Relaxed structures: Mn2Fe5Co

Films of Mn2Fe5Co with (11-20) faces were cut to different thicknesses. Each has the bulk's composition, and bare surfaces. The in-plane lattice was held at the bulk's, and all atoms relaxed.

Mn2Fe5Co (P-6m2), spin-polarized, relaxed in r2SCAN (doubtful):
{"group": "P-6m2", "cell": {"a": 2.591, "c": 17.401}, "sites": [["Co", "1f", "2/3", "1/3", 0.5], ["Fe", "1e", "2/3", "1/3", 0], ["Fe", "2h", "1/3", "2/3", 0.126], ["Fe", "2h", "1/3", "2/3", 0.3781], ["Mn", "2i", "2/3", "1/3", 0.2526]]}

The (11-20) surface of Mn2Fe5Co (P-6m2), 3.7 Å film, spin-polarized, relaxed in PBEsol (doubtful: the cells may differ in a second way, such as a distortion that only some of them made, so their differences needn't come from the stated change):
24
Lattice="15.4588 0 0 0 4.22 0 0 0 15.4365" pbc="T T F"
Mn 3.848 3.141 6.266
Mn 11.611 3.141 6.266
Fe 1.917 1.037 6.418
Fe 13.542 1.037 6.418
Fe 0 3.117 6.38
Fe 5.826 0.894 6.477
Fe 9.633 0.894 6.477
Co 7.729 3.588 6.547
Fe 0 1.017 7.718
Mn 3.833 1.025 7.718
Mn 11.626 1.025 7.718
Co 7.729 1.466 7.718
Fe 1.898 3.135 7.718
Fe 5.75 3.068 7.718
Fe 9.709 3.068 7.718
Fe 13.561 3.135 7.718
Co 7.729 3.588 8.889
Fe 5.826 0.894 8.959
Fe 9.633 0.894 8.959
Fe 1.917 1.037 9.018
Fe 13.542 1.037 9.018
Fe 0 3.117 9.057
Mn 3.848 3.141 9.17
Mn 11.611 3.141 9.17

The (11-20) surface of Mn2Fe5Co (P-6m2), 3.7 Å film, spin-polarized, relaxed in r2SCAN (doubtful):
24
Lattice="17.3863 0 0 0 4.4889 0 0 0 15.4365" pbc="T T F"
Mn 4.313 3.595 6.238
Mn 13.073 3.595 6.238
Fe 2.068 0.968 6.5
Fe 15.319 0.968 6.5
Fe 0 3.283 6.496
Fe 6.654 0.858 6.559
Fe 10.732 0.858 6.559
Co 8.693 3.817 6.635
Fe 0 1.011 7.718
Mn 4.35 1.422 7.718
Mn 13.036 1.422 7.718
Co 8.693 1.553 7.718
Fe 6.467 3.097 7.718
Fe 10.919 3.097 7.718
Fe 2.137 3.191 7.718
Fe 15.249 3.191 7.718
Co 8.693 3.817 8.802
Fe 6.654 0.858 8.878
Fe 10.732 0.858 8.878
Fe 2.068 0.968 8.936
Fe 15.319 0.968 8.936
Fe 0 3.283 8.941
Mn 4.313 3.595 9.199
Mn 13.073 3.595 9.199

The (11-20) surface of Mn2Fe5Co (P-6m2), 4.9 Å film, spin-polarized, relaxed in PBEsol (doubtful: the cells may differ in a second way, such as a distortion that only some of them made, so their differences needn't come from the stated change):
32
Lattice="15.4588 0 0 0 4.22 0 0 0 16.6547" pbc="T T F"
Mn 3.852 3.165 6.089
Mn 11.607 3.165 6.089
Fe 1.961 1.055 6.342
Fe 13.497 1.055 6.342
Fe 0 3.165 6.32
Fe 5.755 1.054 6.383
Fe 9.704 1.054 6.383
Co 7.729 3.166 6.422
Fe 0 1.055 7.595
Co 7.729 1.057 7.578
Fe 1.909 3.165 7.599
Fe 5.794 3.165 7.617
Fe 9.665 3.165 7.617
Fe 13.549 3.165 7.599
Mn 3.843 1.055 7.702
Mn 11.616 1.055 7.702
Fe 5.794 1.055 9.038
Fe 9.665 1.055 9.038
Mn 3.843 3.165 8.953
Mn 11.616 3.165 8.953
Fe 1.909 1.055 9.055
Fe 13.549 1.055 9.055
Fe 0 3.165 9.059
Co 7.729 3.167 9.077
Co 7.729 1.056 10.233
Fe 0 1.055 10.335
Fe 1.961 3.165 10.312
Fe 5.755 3.164 10.272
Fe 9.704 3.164 10.272
Fe 13.497 3.165 10.312
Mn 3.852 1.055 10.566
Mn 11.607 1.055 10.566

The (11-20) surface of Mn2Fe5Co (P-6m2), 4.9 Å film, spin-polarized, relaxed in r2SCAN (doubtful):
32
Lattice="17.3863 0 0 0 4.4889 0 0 0 16.6547" pbc="T T F"
Mn 4.342 3.002 6.125
Mn 13.044 3.002 6.125
Fe 0 3.428 6.412
Fe 2.071 1.16 6.453
Fe 6.651 1.172 6.49
Fe 10.735 1.172 6.49
Fe 15.315 1.16 6.453
Co 8.693 3.997 6.672
Mn 4.349 0.65 7.633
Mn 13.037 0.65 7.633
Fe 0 1.188 7.638
Co 8.693 1.683 7.608
Fe 2.12 3.41 7.631
Fe 15.267 3.41 7.631
Fe 6.528 3.415 7.654
Fe 10.858 3.415 7.654
Fe 2.12 1.165 9.023
Fe 6.528 1.17 9.001
Fe 10.858 1.17 9.001
Fe 15.267 1.165 9.023
Mn 4.349 2.894 9.022
Mn 13.037 2.894 9.022
Fe 0 3.432 9.017
Co 8.693 3.928 9.047
Co 8.693 1.752 9.983
Fe 0 1.183 10.243
Fe 2.071 3.405 10.201
Fe 6.651 3.416 10.165
Fe 10.735 3.416 10.165
Fe 15.315 3.405 10.201
Mn 4.342 0.757 10.53
Mn 13.044 0.757 10.53

The (11-20) surface of Mn2Fe5Co (P-6m2), 6.1 Å film, spin-polarized, relaxed in PBEsol (doubtful):
40
Lattice="15.4588 0 0 0 4.22 0 0 0 17.8729" pbc="T T F"
Fe 1.844 0.788 6.518
Fe 5.88 0.751 6.503
Fe 9.579 0.751 6.503
Fe 13.615 0.788 6.518
Fe 0 3.438 6.488
Co 7.729 3.426 6.52
Mn 3.841 3.456 6.469
Mn 11.618 3.456 6.469
Fe 0 1.408 7.725
Mn 3.85 1.359 7.687
Co 7.729 1.378 7.699
Mn 11.609 1.359 7.687
Fe 1.919 2.847 7.727
Fe 13.54 2.847 7.727
Fe 5.77 2.858 7.695
Fe 9.689 2.858 7.695
Fe 1.933 0.712 8.936
Fe 5.74 0.693 8.936
Fe 9.719 0.693 8.936
Fe 13.526 0.712 8.936
Mn 3.867 3.497 8.936
Co 7.729 3.501 8.936
Mn 11.592 3.497 8.936
Fe 0 3.558 8.936
Fe 0 1.408 10.147
Fe 1.919 2.847 10.146
Fe 13.54 2.847 10.146
Mn 3.85 1.359 10.186
Co 7.729 1.378 10.174
Mn 11.609 1.359 10.186
Fe 5.77 2.858 10.178
Fe 9.689 2.858 10.178
Fe 1.844 0.788 11.354
Fe 5.88 0.751 11.37
Fe 9.579 0.751 11.37
Fe 13.615 0.788 11.354
Fe 0 3.438 11.385
Co 7.729 3.426 11.353
Mn 3.841 3.456 11.404
Mn 11.618 3.456 11.404

The (11-20) surface of Mn2Fe5Co (P-6m2), 6.1 Å film, spin-polarized, relaxed in r2SCAN (doubtful):
40
Lattice="17.3863 0 0 0 4.4889 0 0 0 17.8729" pbc="T T F"
Mn 4.444 3.581 6.048
Mn 12.942 3.581 6.048
Fe 6.696 0.877 6.394
Fe 10.69 0.877 6.394
Fe 2.049 0.863 6.494
Fe 15.337 0.863 6.494
Co 8.693 3.616 6.516
Fe 0 3.681 6.521
Mn 4.438 1.423 7.52
Mn 12.949 1.423 7.52
Co 8.693 1.185 7.625
Fe 0 1.465 7.638
Fe 2.207 3.083 7.645
Fe 6.581 3.128 7.583
Fe 10.805 3.128 7.583
Fe 15.179 3.083 7.645
Fe 2.223 0.863 8.936
Fe 6.617 0.947 8.936
Fe 10.769 0.947 8.936
Fe 15.163 0.863 8.936
Co 8.693 3.353 8.936
Fe 0 3.709 8.936
Mn 4.436 3.689 8.936
Mn 12.95 3.689 8.936
Co 8.693 1.185 10.248
Fe 0 1.465 10.235
Fe 2.207 3.083 10.228
Fe 15.179 3.083 10.228
Fe 6.581 3.128 10.29
Fe 10.805 3.128 10.29
Mn 4.438 1.423 10.352
Mn 12.949 1.423 10.352
Fe 2.049 0.863 11.379
Fe 15.337 0.863 11.379
Co 8.693 3.616 11.357
Fe 0 3.681 11.352
Fe 6.696 0.877 11.479
Fe 10.69 0.877 11.479
Mn 4.444 3.581 11.824
Mn 12.942 3.581 11.824
